Relaxed structures: Ti5NbCN5

One point defect at a time was put into Ti5NbCN5: N-on-C antisite; C-on-N antisite (site 5 of 5). The perfect cell has 48 atoms. Its lattice was held, and the atoms relaxed.

Ti5NbCN5 (P3m1), relaxed in r2SCAN+D3(BJ):
{"group": "P3m1", "cell": {"a": 3.003, "c": 14.865}, "sites": [["C", "1a", 0, 0, 0.7512], ["N", "1a", 0, 0, 0.2421], ["N", "1b", "1/3", "2/3", 0.0805], ["N", "1b", "1/3", "2/3", 0.5838], ["N", "1c", "2/3", "1/3", 0.4245], ["N", "1c", "2/3", "1/3", 0.9182], ["Nb", "1b", "1/3", "2/3", 0.3339], ["Ti", "1a", 0, 0, 0.5024], ["Ti", "1a", 0, 0, 0.9994], ["Ti", "1b", "1/3", "2/3", 0.8328], ["Ti", "1c", "2/3", "1/3", 0.1617], ["Ti", "1c", "2/3", "1/3", 0.6695]]}

A neutral N-on-C antisite in Ti5NbCN5 (P3m1), 48-atom cell, relaxed in r2SCAN (doubtful: the cells may differ in a second way, such as a distortion that only some of them made, so their differences needn't come from the stated change):
{"group": "P3m1", "cell": {"a": 6.033, "c": 14.915}, "sites": [["C", "3d", 0.5, 0, 0.2487], ["N", "1a", 0, 0, 0.2486], ["N", "1a", 0, 0, 0.7531], ["N", "1b", "1/3", "2/3", 0.0834], ["N", "1b", "1/3", "2/3", 0.5695], ["N", "1c", "2/3", "1/3", 0.4158], ["N", "1c", "2/3", "1/3", 0.9201], ["N", "3d", 0.1655, 0.331, 0.4154], ["N", "3d", 0.1661, 0.3323, 0.9196], ["N", "3d", 0.3292, 0.1646, 0.5775], ["N", "3d", 0.3325, 0.1662, 0.0823], ["N", "3d", 0.5011, 0.0022, 0.7595], ["Nb", "1c", "2/3", "1/3", 0.6658], ["Nb", "3d", 0.1773, 0.3546, 0.6663], ["Ti", "1a", 0, 0, 0.0013], ["Ti", "1a", 0, 0, 0.4969], ["Ti", "1b", "1/3", "2/3", 0.3312], ["Ti", "1b", "1/3", "2/3", 0.8391], ["Ti", "1c", "2/3", "1/3", 0.1667], ["Ti", "3d", 0.002, 0.501, 0.001], ["Ti", "3d", 0.168, 0.3361, 0.1677], ["Ti", "3d", 0.3326, 0.1663, 0.8384], ["Ti", "3d", 0.3354, 0.1677, 0.3299], ["Ti", "3d", 0.5004, 0.0009, 0.4966]]}

A neutral N-on-C antisite in Ti5NbCN5 (P3m1), 48-atom cell, relaxed in PBEsol:
{"group": "P3m1", "cell": {"a": 5.993, "c": 14.807}, "sites": [["C", "3d", 0.5, 0, 0.2487], ["N", "1a", 0, 0, 0.2487], ["N", "1a", 0, 0, 0.757], ["N", "1b", "1/3", "2/3", 0.0833], ["N", "1b", "1/3", "2/3", 0.5756], ["N", "1c", "2/3", "1/3", 0.4148], ["N", "1c", "2/3", "1/3", 0.9197], ["N", "3d", 0.1662, 0.3324, 0.4156], ["N", "3d", 0.1666, 0.3331, 0.9195], ["N", "3d", 0.3325, 0.1663, 0.0825], ["N", "3d", 0.333, 0.1665, 0.5763], ["N", "3d", 0.5001, 0.0003, 0.7575], ["Nb", "1c", "2/3", "1/3", 0.6663], ["Nb", "3d", 0.1674, 0.3348, 0.6664], ["Ti", "1a", 0, 0, 0.001], ["Ti", "1a", 0, 0, 0.497], ["Ti", "1b", "1/3", "2/3", 0.3312], ["Ti", "1b", "1/3", "2/3", 0.8381], ["Ti", "1c", "2/3", "1/3", 0.1665], ["Ti", "3d", 0.0008, 0.5004, 0.001], ["Ti", "3d", 0.1674, 0.3347, 0.1672], ["Ti", "3d", 0.3332, 0.1666, 0.8381], ["Ti", "3d", 0.3346, 0.1673, 0.3306], ["Ti", "3d", 0.5003, 0.0007, 0.4969]]}

A neutral N-on-C antisite in Ti5NbCN5 (P3m1), 48-atom cell, relaxed in r2SCAN+D3(BJ) (doubtful: the cells may differ in a second way, such as a distortion that only some of them made, so their differences needn't come from the stated change):
{"group": "P3m1", "cell": {"a": 6.006, "c": 14.865}, "sites": [["C", "3d", 0.5, 0, 0.2486], ["N", "1a", 0, 0, 0.2485], ["N", "1a", 0, 0, 0.7533], ["N", "1b", "1/3", "2/3", 0.0834], ["N", "1b", "1/3", "2/3", 0.5695], ["N", "1c", "2/3", "1/3", 0.4156], ["N", "1c", "2/3", "1/3", 0.9201], ["N", "3d", 0.1655, 0.3311, 0.4153], ["N", "3d", 0.1661, 0.3323, 0.9197], ["N", "3d", 0.3293, 0.1647, 0.5773], ["N", "3d", 0.3325, 0.1663, 0.0824], ["N", "3d", 0.5011, 0.0022, 0.7597], ["Nb", "1c", "2/3", "1/3", 0.6659], ["Nb", "3d", 0.1769, 0.3538, 0.6663], ["Ti", "1a", 0, 0, 0.0014], ["Ti", "1a", 0, 0, 0.4968], ["Ti", "1b", "1/3", "2/3", 0.3312], ["Ti", "1b", "1/3", "2/3", 0.8391], ["Ti", "1c", "2/3", "1/3", 0.1666], ["Ti", "3d", 0.002, 0.501, 0.001], ["Ti", "3d", 0.168, 0.3359, 0.1676], ["Ti", "3d", 0.3325, 0.1663, 0.8385], ["Ti", "3d", 0.3353, 0.1676, 0.3299], ["Ti", "3d", 0.5005, 0.0009, 0.4965]]}

A neutral C-on-N antisite (site 5 of 5) in Ti5NbCN5 (P3m1), 48-atom cell, relaxed in r2SCAN (doubtful: the cells may differ in a second way, such as a distortion that only some of them made, so their differences needn't come from the stated change):
{"group": "P3m1", "cell": {"a": 6.033, "c": 14.915}, "sites": [["C", "1a", 0, 0, 0.9193], ["C", "1b", "1/3", "2/3", 0.2491], ["C", "3d", 0.3333, 0.1667, 0.2489], ["N", "1a", 0, 0, 0.4158], ["N", "1b", "1/3", "2/3", 0.7624], ["N", "1c", "2/3", "1/3", 0.0829], ["N", "1c", "2/3", "1/3", 0.5795], ["N", "3d", 0.1652, 0.3305, 0.5739], ["N", "3d", 0.1672, 0.3344, 0.0824], ["N", "3d", 0.3372, 0.1686, 0.7551], ["N", "3d", 0.5005, 0.0009, 0.4165], ["N", "3d", 0.5006, 0.0012, 0.9196], ["Nb", "1a", 0, 0, 0.6665], ["Nb", "3d", 0.0212, 0.5106, 0.6658], ["Ti", "1a", 0, 0, 0.1676], ["Ti", "1b", "1/3", "2/3", 0.0004], ["Ti", "1b", "1/3", "2/3", 0.497], ["Ti", "1c", "2/3", "1/3", 0.3305], ["Ti", "1c", "2/3", "1/3", 0.8376], ["Ti", "3d", 0.0003, 0.5001, 0.1674], ["Ti", "3d", 0.1651, 0.3303, 0.8388], ["Ti", "3d", 0.1666, 0.3331, 0.3305], ["Ti", "3d", 0.3308, 0.1654, 0.0007], ["Ti", "3d", 0.3319, 0.166, 0.4975]]}

A neutral C-on-N antisite (site 5 of 5) in Ti5NbCN5 (P3m1), 48-atom cell, relaxed in PBEsol:
{"group": "P3m1", "cell": {"a": 5.993, "c": 14.807}, "sites": [["C", "1a", 0, 0, 0.9194], ["C", "1b", "1/3", "2/3", 0.2492], ["C", "3d", 0.3334, 0.1667, 0.249], ["N", "1a", 0, 0, 0.4161], ["N", "1b", "1/3", "2/3", 0.7561], ["N", "1c", "2/3", "1/3", 0.0831], ["N", "1c", "2/3", "1/3", 0.5759], ["N", "3d", 0.0001, 0.5001, 0.9192], ["N", "3d", 0.1664, 0.3328, 0.576], ["N", "3d", 0.1671, 0.3342, 0.0826], ["N", "3d", 0.3345, 0.1673, 0.7564], ["N", "3d", 0.5001, 0.0001, 0.4162], ["Nb", "1a", 0, 0, 0.6661], ["Nb", "3d", 0.001, 0.5005, 0.6655], ["Ti", "1a", 0, 0, 0.1671], ["Ti", "1b", "1/3", "2/3", 0.0006], ["Ti", "1b", "1/3", "2/3", 0.4976], ["Ti", "1c", "2/3", "1/3", 0.331], ["Ti", "1c", "2/3", "1/3", 0.8383], ["Ti", "3d", 0.0003, 0.5001, 0.1672], ["Ti", "3d", 0.1657, 0.3314, 0.8384], ["Ti", "3d", 0.1666, 0.3332, 0.3311], ["Ti", "3d", 0.3316, 0.1658, 0.0007], ["Ti", "3d", 0.3328, 0.1664, 0.4976]]}

A neutral C-on-N antisite (site 5 of 5) in Ti5NbCN5 (P3m1), 48-atom cell, relaxed in r2SCAN+D3(BJ) (doubtful: the cells may differ in a second way, such as a distortion that only some of them made, so their differences needn't come from the stated change):
{"group": "P3m1", "cell": {"a": 6.006, "c": 14.865}, "sites": [["C", "1a", 0, 0, 0.9194], ["C", "1b", "1/3", "2/3", 0.2491], ["C", "3d", 0.3333, 0.1667, 0.2489], ["N", "1a", 0, 0, 0.4157], ["N", "1b", "1/3", "2/3", 0.7623], ["N", "1c", "2/3", "1/3", 0.083], ["N", "1c", "2/3", "1/3", 0.5793], ["N", "3d", 0.1652, 0.3305, 0.5738], ["N", "3d", 0.1672, 0.3344, 0.0825], ["N", "3d", 0.3372, 0.1686, 0.7553], ["N", "3d", 0.5005, 0.0009, 0.4163], ["N", "3d", 0.5006, 0.0011, 0.9196], ["Nb", "1a", 0, 0, 0.6665], ["Nb", "3d", 0.0203, 0.5101, 0.6658], ["Ti", "1a", 0, 0, 0.1675], ["Ti", "1b", "1/3", "2/3", 0.0005], ["Ti", "1b", "1/3", "2/3", 0.497], ["Ti", "1c", "2/3", "1/3", 0.3305], ["Ti", "1c", "2/3", "1/3", 0.8378], ["Ti", "3d", 0.0003, 0.5001, 0.1674], ["Ti", "3d", 0.1652, 0.3303, 0.8388], ["Ti", "3d", 0.1666, 0.3331, 0.3306], ["Ti", "3d", 0.3309, 0.1655, 0.0008], ["Ti", "3d", 0.3321, 0.166, 0.4974]]}
